Relaxed structures: Pd5Au2Ag

One point defect at a time was put into Pd5Au2Ag: Pd vacancy (site 2 of 3); Ag-on-Au antisite. The perfect cell has 32 atoms. Its lattice was held, and the atoms relaxed.

A neutral Pd vacancy (site 2 of 3) in Pd5Au2Ag (Pbam), 32-atom cell, relaxed in r2SCAN:
31
Lattice="-5.6418 0 -3.9719 5.6418 0 -3.9719 0 -11.2884 0" pbc="T T T"
Pd -1.403 -9.859 -5.98
Au 1.366 -9.822 -6.004
Au -1.356 -7.101 -5.982
Pd 1.471 -7.071 -5.959
Pd -1.419 -4.238 -5.967
Au 1.417 -4.227 -5.962
Au -1.437 -1.419 -5.961
Pd 1.358 -1.408 -5.965
Ag -2.847 -11.271 -3.972
Pd -0.027 -11.271 -3.972
Ag 2.779 -11.273 -3.972
Pd 5.607 -11.255 -3.972
Pd 0.027 -8.477 -3.972
Pd 2.858 -8.469 -3.972
Pd -2.798 -8.447 -3.972
Ag -5.604 -5.709 -3.972
Pd -2.797 -5.653 -3.972
Ag 0.023 -5.654 -3.972
Pd 2.865 -5.659 -3.972
Pd -2.845 -2.829 -3.972
Pd -0.028 -2.814 -3.972
Pd 2.788 -2.827 -3.972
Pd 5.614 -2.819 -3.972
Pd -1.403 -9.859 -1.964
Au -1.356 -7.101 -1.962
Pd 1.471 -7.071 -1.985
Pd -1.419 -4.238 -1.976
Au 1.417 -4.227 -1.982
Au -1.437 -1.419 -1.983
Pd 1.358 -1.408 -1.979
Au 1.366 -9.822 -1.939

A neutral Pd vacancy (site 2 of 3) in Pd5Au2Ag (Pbam), 32-atom cell, relaxed in PBEsol:
31
Lattice="-5.5946 0 -3.933 5.5946 0 -3.933 0 -11.1793 0" pbc="T T T"
Pd -1.389 -9.761 -5.922
Au 1.357 -9.732 -5.947
Au -1.346 -7.029 -5.926
Pd 1.455 -7.005 -5.902
Pd -1.411 -4.194 -5.908
Au 1.402 -4.19 -5.903
Au -1.423 -1.402 -5.902
Pd 1.351 -1.398 -5.906
Ag -2.819 -11.161 -3.933
Pd -0.022 -11.162 -3.933
Ag 2.76 -11.163 -3.933
Pd 5.563 -11.151 -3.933
Pd -2.773 -8.362 -3.933
Pd 0.025 -8.396 -3.933
Pd 2.826 -8.386 -3.933
Ag -5.56 -5.649 -3.933
Pd -2.776 -5.6 -3.933
Ag 0.018 -5.6 -3.933
Pd 2.836 -5.605 -3.933
Pd -2.819 -2.803 -3.933
Pd -0.026 -2.786 -3.933
Pd 2.768 -2.802 -3.933
Pd 5.569 -2.791 -3.933
Pd 1.455 -7.005 -1.964
Pd -1.411 -4.194 -1.958
Au 1.402 -4.19 -1.963
Au -1.423 -1.402 -1.964
Pd 1.351 -1.398 -1.96
Pd -1.389 -9.761 -1.944
Au 1.357 -9.732 -1.919
Au -1.346 -7.029 -1.94

A neutral Ag-on-Au antisite in Pd5Au2Ag (Pbam), 32-atom cell, relaxed in r2SCAN:
32
Lattice="-5.6418 0 -3.9719 5.6418 0 -3.9719 0 -11.2884 0" pbc="T T T"
Pd -1.375 -9.867 -5.958
Au 1.421 -9.867 -5.958
Au -1.389 -7.066 -5.958
Pd 1.45 -7.068 -5.958
Pd -1.448 -4.222 -5.958
Ag 1.394 -4.225 -5.958
Au -1.416 -1.426 -5.958
Pd 1.374 -1.426 -5.958
Pd -5.607 -8.469 -3.974
Pd -2.786 -8.46 -3.974
Pd 0.035 -8.469 -3.97
Pd 2.856 -8.46 -3.97
Ag -5.636 -5.64 -3.969
Pd -2.817 -5.643 -3.973
Ag 0.006 -5.64 -3.975
Pd 2.825 -5.643 -3.971
Pd -2.858 -2.83 -3.971
Pd -0.037 -2.817 -3.97
Pd 2.783 -2.83 -3.973
Pd 5.605 -2.817 -3.974
Ag -2.822 -0.001 -3.974
Pd -0.001 -0.001 -3.97
Ag 2.82 -0.001 -3.97
Pd -1.378 -9.867 -1.986
Au 1.421 -9.864 -1.986
Au -1.4 -7.063 -1.986
Pd 1.448 -7.062 -1.986
Pd -1.449 -4.223 -1.986
Au 1.397 -4.221 -1.986
Au -1.432 -1.425 -1.986
Pd 1.374 -1.423 -1.986
Pd -0.001 -0.001 -0.002

A neutral Ag-on-Au antisite in Pd5Au2Ag (Pbam), 32-atom cell, relaxed in PBEsol:
32
Lattice="-5.5946 0 -3.933 5.5946 0 -3.933 0 -11.1793 0" pbc="T T T"
Pd -1.364 -9.768 -5.9
Au 1.411 -9.776 -5.9
Au -1.377 -6.992 -5.9
Pd 1.438 -7.003 -5.9
Pd -1.436 -4.177 -5.9
Ag 1.381 -4.189 -5.9
Au -1.407 -1.408 -5.9
Pd 1.363 -1.416 -5.9
Pd -5.562 -8.389 -3.934
Pd -2.764 -8.376 -3.934
Pd 0.033 -8.389 -3.932
Pd 2.83 -8.376 -3.932
Ag -5.589 -5.586 -3.929
Pd -2.794 -5.588 -3.934
Ag 0.006 -5.586 -3.937
Pd 2.801 -5.588 -3.932
Pd -2.833 -2.804 -3.932
Pd -0.035 -2.788 -3.932
Pd 2.762 -2.804 -3.934
Pd 5.56 -2.788 -3.934
Ag -2.798 -0.001 -3.935
Pd -0.001 -0.001 -3.932
Ag 2.796 -0.001 -3.931
Pd -1.366 -9.767 -1.967
Au 1.41 -9.774 -1.967
Au -1.387 -6.989 -1.967
Pd 1.436 -6.998 -1.967
Pd -1.436 -4.179 -1.967
Au 1.385 -4.185 -1.967
Au -1.42 -1.407 -1.967
Pd 1.363 -1.413 -1.967
Pd -0.001 -0.001 -0.001
